Orthorhombic VSeNbO6 from first principles

The starting structure is that of TlTeNbO6 (Ima2), with Tl replaced by V, and Te replaced by Se.

Method
VASP relaxed the atoms and the lattice in PBE+U, with PBE PAW potentials (O, V_pv, Se, Nb_pv), a 520 eV cutoff, Gaussian smearing of 0.05 eV, U = 3.25 eV on V d and 5×5×5 k-points along the computed cell's own vectors. r2SCAN was run once at that geometry, with no U, from the same starting spins. The spins are collinear and spin–orbit coupling is left out, so no moment has an orbital part. An atom's moment is the part within a sphere round it, so the atoms' moments needn't add up to the cell's. In a test, such moments on V to Ni lay typically 0.2 to 0.4 μB from measured ordered moments. In a test, a search of spin orders like the one below ended with antiparallel spins for three in four known antiferromagnets, and with parallel ones for seven in eight ferromagnets.

Computing times, on virtual CPUs of a shared server
Method | k-points | Work | Runs | Total CPU time
PBE+U (VASP) | 5×5×5 | 1 cell of 18 atoms, relaxed | 6 | 2.5 h
r2SCAN (VASP) | 5×5×5 | 1 cell of 18 atoms, fixed geometry | 1 | 81 min
A total includes any relaxation, mostly from another method's geometry, and further runs for band edges, spin states, other properties or references, whose cells and meshes can differ.

The atoms moved far, or the cell changed much in shape, as it relaxed. So its bonds may not be those of the starting structure. The PBE+U formation energy is against the pure elements, each relaxed by the same method but with no U on V. It includes the fitted corrections of Wang et al. (2021) that the Materials Project uses: −0.687 eV for each O and −1.700 eV for each V. In a test on known compounds, such values lay typically 0.05 eV per atom from measured enthalpies, and over 0.18 in one case of ten. It doesn't show whether the crystal is stable against other compounds.

Structure
The crystal is orthorhombic (Ima2). Its 18-atom cell in POSCAR format:
VSeNbO6
1.0
-3.0998 5.5236 3.7971
3.0998 -5.5236 3.7971
3.0998 5.5236 -3.7971
O V Se Nb
12 2 2 2
Direct
0.2526 0.7761 0.9765
0.8044 0.7783 0.5261
0.4255 0.8076 0.6275
0.8784 0.7381 0.1255
0.4255 0.298 0.1179
0.8784 0.2529 0.6402
0.7996 0.2761 0.0235
0.2523 0.2783 0.4739
0.6127 0.2381 0.3598
0.1801 0.3076 0.8821
0.6127 0.7529 0.8745
0.1801 0.798 0.3725
0.044 0.5545 0.9895
0.565 0.0545 0.0105
0.4496 0.9496 0.5
0.4496 0.4496 0
0.5575 0.5287 0.5287
0 0.0287 0.4713

Spin moments in μB, in the same order of atoms:
PBE+U: −0.10 0.00 0.01 0.00 0.01 0.00 0.10 0.00 0.00 −0.01 0.00 −0.01 1.02 −1.02 0.00 0.00 −0.01 0.01
r2SCAN: −0.11 0.00 0.01 0.00 0.01 0.00 0.11 0.00 0.00 −0.01 0.00 −0.01 0.85 −0.85 0.00 0.00 −0.02 0.02

Results
Net spin moment of the 18-atom cell: PBE+U gives 0.00 μB, r2SCAN gives 0.00 μB
Formation energy: PBE+U gives −2.173 eV/atom
Volume: PBE+U gives 14.45 Å³ per atom

In PBE+U the state given has antiparallel spins that cancel, and a gap at the computed k-points. Its spins started with sizes of 3 μB on V. The crystal was first relaxed from a start with parallel spins, and one other pattern of signs was then tried at that geometry. That lay 4 meV per atom of V below the first state, so it was relaxed in its turn and is the one given. The first had parallel spins, with a net moment of 2.00 μB for this cell. So small a difference leaves the true order open. The relaxation kept the symmetry of the atoms and their starting spins. Any distortions of under 0.02 Å were then averaged out.